Orthorhombic SrFePt from first principles

The starting structure is that of ScIr2 (Fd-3m), with Sc replaced by Sr and Ir replaced by equal parts of Fe and Pt in one ordered arrangement.

PBEsol: plane-wave DFT (VASP), gave the structure
PET-OMat-S: machine-learned potential, relaxed for itself

Computing times, on virtual CPUs of a shared server
Method | k-points | One run
PBEsol (VASP) | 9×9×9 | 3.6 min on 4 CPUs
PET-OMat-S | n/a | under 1 s on 1 CPU
One run is the wall time to compute the 6-atom cell from scratch, at fixed geometry with those k-points, plus any analysis of its bands, orbitals and charges, which differs between methods.

The density of states is a broadened average over interpolated bands, and can be 20% or more from the value at the Fermi level itself. Bulk SrFePt was computed with parallel spins. At its relaxed geometry under PBEsol, the lower of two antiparallel starts ends about 20 meV per magnetic atom higher, and no other order was tried.

The crystal is orthorhombic (Imma). Its primitive cell in POSCAR format:
SrFePt
1.0
2.5714 -2.8377 -3.8173
-2.5714 2.8377 -3.8173
2.5714 2.8377 3.8173
Fe Sr Pt
2 2 2
Direct
0.5 0.5 0
0 0.5 0.5
0.1248 0.8748 0.25
0.8752 0.1252 0.75
0.5 0 0
0.5 0.5 0.5

Property | Method and value
Formation energy (eV/atom) | PBEsol gives −0.248, PET-OMat-S gives −0.273
Spin moment per atom (μB) | PBEsol gives 0.88
Volume per atom (Å³) | PBEsol gives 18.57, PET-OMat-S gives 19.52
Bulk modulus (GPa) | PET-OMat-S gives 89
Density of states at E_F (states/eV per atom) | PBEsol gives 0.78

It has no band gap in PBEsol, and the states at the Fermi level are mainly Fe d.

At 0 K, PET-OMat-S finds no imaginary vibration in a supercell of 48 atoms.